Relaxed structures: In3AlAs4

Biaxial strain was applied to In3AlAs4 in the (0001) plane. Positive strain is tensile. Indices refer to the conventional cell of the ordered crystal (R3m). On the cubic axes of the simpler crystal in which Al and In aren't told apart, (0001) is of the type {111}. The atoms and the rest of the lattice relaxed, so that the only stress is the imposed one.

In3AlAs4 (R3m), relaxed in PBE+D3(BJ) (CP2K):
{"group": "R3m", "cell": {"a": 4.256, "c": 41.768}, "sites": [["Al", "3a", 0, 0, 0.6874], ["As", "3a", 0, 0, 0.004], ["As", "3a", 0, 0, 0.2509], ["As", "3a", 0, 0, 0.4985], ["As", "3a", 0, 0, 0.7462], ["In", "3a", 0, 0, 0.1876], ["In", "3a", 0, 0, 0.4352], ["In", "3a", 0, 0, 0.9402]]}

In3AlAs4 (R3m), -0.8% biaxial strain in the (0001) plane, relaxed in PBEsol (VASP):
{"group": "R3m", "cell": {"a": 4.2, "c": 41.692}, "sites": [["Al", "3a", 0, 0, 0.6875], ["As", "3a", 0, 0, 0.0035], ["As", "3a", 0, 0, 0.2507], ["As", "3a", 0, 0, 0.4985], ["As", "3a", 0, 0, 0.7463], ["In", "3a", 0, 0, 0.1878], ["In", "3a", 0, 0, 0.4356], ["In", "3a", 0, 0, 0.9401]]}

In3AlAs4 (R3m), -0.8% biaxial strain in the (0001) plane, relaxed in PBE+D3(BJ) (CP2K):
{"group": "R3m", "cell": {"a": 4.222, "c": 41.961}, "sites": [["Al", "3a", 0, 0, 0.6875], ["As", "3a", 0, 0, 0.0038], ["As", "3a", 0, 0, 0.2508], ["As", "3a", 0, 0, 0.4984], ["As", "3a", 0, 0, 0.746], ["In", "3a", 0, 0, 0.1878], ["In", "3a", 0, 0, 0.4354], ["In", "3a", 0, 0, 0.9404]]}

In3AlAs4 (R3m), -1.6% biaxial strain in the (0001) plane, relaxed in PBEsol (VASP):
{"group": "R3m", "cell": {"a": 4.166, "c": 41.893}, "sites": [["Al", "3a", 0, 0, 0.3124], ["As", "3a", 0, 0, 0.2539], ["As", "3a", 0, 0, 0.5017], ["As", "3a", 0, 0, 0.7494], ["As", "3a", 0, 0, 0.9966], ["In", "3a", 0, 0, 0.0597], ["In", "3a", 0, 0, 0.5642], ["In", "3a", 0, 0, 0.812]]}

In3AlAs4 (R3m), -1.6% biaxial strain in the (0001) plane, relaxed in PBE+D3(BJ) (CP2K):
{"group": "R3m", "cell": {"a": 4.188, "c": 42.162}, "sites": [["Al", "3a", 0, 0, 0.6876], ["As", "3a", 0, 0, 0.0037], ["As", "3a", 0, 0, 0.2506], ["As", "3a", 0, 0, 0.4982], ["As", "3a", 0, 0, 0.7457], ["In", "3a", 0, 0, 0.188], ["In", "3a", 0, 0, 0.4356], ["In", "3a", 0, 0, 0.9406]]}

In3AlAs4 (R3m), -2.4% biaxial strain in the (0001) plane, relaxed in PBEsol (VASP):
{"group": "R3m", "cell": {"a": 4.132, "c": 42.108}, "sites": [["Al", "3a", 0, 0, 0.3123], ["As", "3a", 0, 0, 0.2541], ["As", "3a", 0, 0, 0.5019], ["As", "3a", 0, 0, 0.7496], ["As", "3a", 0, 0, 0.9968], ["In", "3a", 0, 0, 0.0595], ["In", "3a", 0, 0, 0.564], ["In", "3a", 0, 0, 0.8118]]}

In3AlAs4 (R3m), -2.4% biaxial strain in the (0001) plane, relaxed in PBE+D3(BJ) (CP2K):
{"group": "R3m", "cell": {"a": 4.154, "c": 42.37}, "sites": [["Al", "3a", 0, 0, 0.3123], ["As", "3a", 0, 0, 0.2545], ["As", "3a", 0, 0, 0.502], ["As", "3a", 0, 0, 0.7495], ["As", "3a", 0, 0, 0.9965], ["In", "3a", 0, 0, 0.0592], ["In", "3a", 0, 0, 0.5642], ["In", "3a", 0, 0, 0.8117]]}

In3AlAs4 (R3m), -2.4% biaxial strain in the (0001) plane, other dimensions held, relaxed in PBEsol (VASP):
{"group": "R3m", "cell": {"a": 4.132, "c": 41.499}, "sites": [["Al", "3a", 0, 0, 0.3125], ["As", "3a", 0, 0, 0.254], ["As", "3a", 0, 0, 0.5017], ["As", "3a", 0, 0, 0.7494], ["As", "3a", 0, 0, 0.9965], ["In", "3a", 0, 0, 0.0596], ["In", "3a", 0, 0, 0.5642], ["In", "3a", 0, 0, 0.812]]}

In3AlAs4 (R3m), -2.4% biaxial strain in the (0001) plane, other dimensions held, relaxed in PBE+D3(BJ) (CP2K):
{"group": "R3m", "cell": {"a": 4.154, "c": 41.762}, "sites": [["Al", "3a", 0, 0, 0.3126], ["As", "3a", 0, 0, 0.2544], ["As", "3a", 0, 0, 0.5018], ["As", "3a", 0, 0, 0.7493], ["As", "3a", 0, 0, 0.9962], ["In", "3a", 0, 0, 0.0593], ["In", "3a", 0, 0, 0.5644], ["In", "3a", 0, 0, 0.8119]]}
